Relaxed structures: LaY4Ag

In LaY4Ag, every Ag atom was replaced by Cu, Cd or Au. Each began in the structure of LaY4Ag, and the atoms and the lattice relaxed within its symmetry.

LaY4Ag (P4/mmm), relaxed in optB86b-vdW (VASP):
{"group": "P4/mmm", "cell": {"a": 3.59, "c": 13.735}, "sites": [["Ag", "1d", 0.5, 0.5, 0.5], ["La", "1a", 0, 0, 0], ["Y", "2g", 0, 0, 0.3676], ["Y", "2h", 0.5, 0.5, 0.1854]]}

LaY4Ag (P4/mmm), relaxed in SG4 (VASP):
{"group": "P4/mmm", "cell": {"a": 3.578, "c": 13.731}, "sites": [["Ag", "1d", 0.5, 0.5, 0.5], ["La", "1a", 0, 0, 0], ["Y", "2g", 0, 0, 0.3685], ["Y", "2h", 0.5, 0.5, 0.1841]]}

LaY4Ag (P4/mmm), relaxed in HSEsol+SOC (our DFT code):
{"group": "P4/mmm", "cell": {"a": 3.559, "c": 14.402}, "sites": [["Ag", "1d", 0.5, 0.5, 0.5], ["La", "1a", 0, 0, 0], ["Y", "2g", 0, 0, 0.3727], ["Y", "2h", 0.5, 0.5, 0.1856]]}

LaY4Cu (P4/mmm), relaxed in optB86b-vdW (VASP):
{"group": "P4/mmm", "cell": {"a": 3.526, "c": 13.711}, "sites": [["Cu", "1d", 0.5, 0.5, 0.5], ["La", "1a", 0, 0, 0], ["Y", "2g", 0, 0, 0.378], ["Y", "2h", 0.5, 0.5, 0.1891]]}

LaY4Cu (P4/mmm), relaxed in SG4 (VASP):
{"group": "P4/mmm", "cell": {"a": 3.514, "c": 13.7}, "sites": [["Cu", "1d", 0.5, 0.5, 0.5], ["La", "1a", 0, 0, 0], ["Y", "2g", 0, 0, 0.3787], ["Y", "2h", 0.5, 0.5, 0.1878]]}

LaY4Cu (P4/mmm), relaxed in r2SCAN (our DFT code):
{"group": "P4/mmm", "cell": {"a": 3.532, "c": 14.364}, "sites": [["Cu", "1d", 0.5, 0.5, 0.5], ["La", "1a", 0, 0, 0], ["Y", "2g", 0, 0, 0.3827], ["Y", "2h", 0.5, 0.5, 0.1905]]}

LaY4Cu (P4/mmm), relaxed in HSE06 (our DFT code):
{"group": "P4/mmm", "cell": {"a": 3.536, "c": 14.617}, "sites": [["Cu", "1d", 0.5, 0.5, 0.5], ["La", "1a", 0, 0, 0], ["Y", "2g", 0, 0, 0.3827], ["Y", "2h", 0.5, 0.5, 0.1909]]}

LaY4Cu (P4/mmm), relaxed in HSEsol+SOC (our DFT code):
{"group": "P4/mmm", "cell": {"a": 3.489, "c": 14.439}, "sites": [["Cu", "1d", 0.5, 0.5, 0.5], ["La", "1a", 0, 0, 0], ["Y", "2g", 0, 0, 0.3827], ["Y", "2h", 0.5, 0.5, 0.1904]]}

LaY4Cd (P4/mmm), relaxed in optB86b-vdW (VASP):
{"group": "P4/mmm", "cell": {"a": 3.613, "c": 13.895}, "sites": [["Cd", "1d", 0.5, 0.5, 0.5], ["La", "1a", 0, 0, 0], ["Y", "2g", 0, 0, 0.3593], ["Y", "2h", 0.5, 0.5, 0.1823]]}

LaY4Cd (P4/mmm), relaxed in SG4 (VASP):
{"group": "P4/mmm", "cell": {"a": 3.604, "c": 13.881}, "sites": [["Cd", "1d", 0.5, 0.5, 0.5], ["La", "1a", 0, 0, 0], ["Y", "2g", 0, 0, 0.36], ["Y", "2h", 0.5, 0.5, 0.181]]}

LaY4Cd (P4/mmm), relaxed in r2SCAN (our DFT code):
{"group": "P4/mmm", "cell": {"a": 3.666, "c": 14.177}, "sites": [["Cd", "1d", 0.5, 0.5, 0.5], ["La", "1a", 0, 0, 0], ["Y", "2g", 0, 0, 0.3631], ["Y", "2h", 0.5, 0.5, 0.1825]]}

LaY4Cd (P4/mmm), relaxed in HSE06 (our DFT code):
{"group": "P4/mmm", "cell": {"a": 3.672, "c": 14.368}, "sites": [["Cd", "1d", 0.5, 0.5, 0.5], ["La", "1a", 0, 0, 0], ["Y", "2g", 0, 0, 0.3641], ["Y", "2h", 0.5, 0.5, 0.1841]]}

LaY4Cd (P4/mmm), relaxed in HSEsol+SOC (our DFT code):
{"group": "P4/mmm", "cell": {"a": 3.64, "c": 14.03}, "sites": [["Cd", "1d", 0.5, 0.5, 0.5], ["La", "1a", 0, 0, 0], ["Y", "2g", 0, 0, 0.3645], ["Y", "2h", 0.5, 0.5, 0.1827]]}

LaY4Au (P4/mmm), relaxed in optB86b-vdW (VASP):
{"group": "P4/mmm", "cell": {"a": 3.621, "c": 13.354}, "sites": [["Au", "1d", 0.5, 0.5, 0.5], ["La", "1a", 0, 0, 0], ["Y", "2g", 0, 0, 0.3718], ["Y", "2h", 0.5, 0.5, 0.1869]]}

LaY4Au (P4/mmm), relaxed in SG4 (VASP):
{"group": "P4/mmm", "cell": {"a": 3.602, "c": 13.385}, "sites": [["Au", "1d", 0.5, 0.5, 0.5], ["La", "1a", 0, 0, 0], ["Y", "2g", 0, 0, 0.373], ["Y", "2h", 0.5, 0.5, 0.1856]]}

LaY4Au (P4/mmm), relaxed in r2SCAN (our DFT code):
{"group": "P4/mmm", "cell": {"a": 3.631, "c": 13.946}, "sites": [["Au", "1d", 0.5, 0.5, 0.5], ["La", "1a", 0, 0, 0], ["Y", "2g", 0, 0, 0.3761], ["Y", "2h", 0.5, 0.5, 0.187]]}

LaY4Au (P4/mmm), relaxed in HSE06 (our DFT code) (doubtful: it relaxed to a cell whose proportions differ from the given one's by over 8%):
{"group": "P4/mmm", "cell": {"a": 3.583, "c": 14.71}, "sites": [["Au", "1d", 0.5, 0.5, 0.5], ["La", "1a", 0, 0, 0], ["Y", "2g", 0, 0, 0.3795], ["Y", "2h", 0.5, 0.5, 0.1879]]}

LaY4Au (P4/mmm), relaxed in HSEsol+SOC (our DFT code):
{"group": "P4/mmm", "cell": {"a": 3.629, "c": 13.501}, "sites": [["Au", "1d", 0.5, 0.5, 0.5], ["La", "1a", 0, 0, 0], ["Y", "2g", 0, 0, 0.3758], ["Y", "2h", 0.5, 0.5, 0.1852]]}

LaY4Cu (P4/mmm), held on the lattice of LaY4Ag, relaxed in PBEsol (our DFT code):
{"group": "P4/mmm", "cell": {"a": 3.576, "c": 13.623}, "sites": [["Cu", "1d", 0.5, 0.5, 0.5], ["La", "1a", 0, 0, 0], ["Y", "2g", 0, 0, 0.3797], ["Y", "2h", 0.5, 0.5, 0.1889]]}

LaY4Cu (P4/mmm), held on the lattice of LaY4Ag, relaxed in optB86b-vdW (VASP):
{"group": "P4/mmm", "cell": {"a": 3.591, "c": 13.734}, "sites": [["Cu", "1d", 0.5, 0.5, 0.5], ["La", "1a", 0, 0, 0], ["Y", "2g", 0, 0, 0.3788], ["Y", "2h", 0.5, 0.5, 0.1899]]}

LaY4Cu (P4/mmm), held on the lattice of LaY4Ag, relaxed in SG4 (VASP):
{"group": "P4/mmm", "cell": {"a": 3.578, "c": 13.731}, "sites": [["Cu", "1d", 0.5, 0.5, 0.5], ["La", "1a", 0, 0, 0], ["Y", "2g", 0, 0, 0.3796], ["Y", "2h", 0.5, 0.5, 0.1887]]}

LaY4Cu (P4/mmm), held on the lattice of LaY4Ag, relaxed in r2SCAN (our DFT code):
{"group": "P4/mmm", "cell": {"a": 3.611, "c": 14.265}, "sites": [["Cu", "1d", 0.5, 0.5, 0.5], ["La", "1a", 0, 0, 0], ["Y", "2g", 0, 0, 0.3832], ["Y", "2h", 0.5, 0.5, 0.191]]}

LaY4Cu (P4/mmm), held on the lattice of LaY4Ag, relaxed in HSE06 (our DFT code):
{"group": "P4/mmm", "cell": {"a": 3.603, "c": 14.646}, "sites": [["Cu", "1d", 0.5, 0.5, 0.5], ["La", "1a", 0, 0, 0], ["Y", "2g", 0, 0, 0.383], ["Y", "2h", 0.5, 0.5, 0.191]]}

LaY4Cu (P4/mmm), held on the lattice of LaY4Ag, relaxed in HSEsol+SOC (our DFT code):
{"group": "P4/mmm", "cell": {"a": 3.591, "c": 14.063}, "sites": [["Cu", "1d", 0.5, 0.5, 0.5], ["La", "1a", 0, 0, 0], ["Y", "2g", 0, 0, 0.3815], ["Y", "2h", 0.5, 0.5, 0.1892]]}
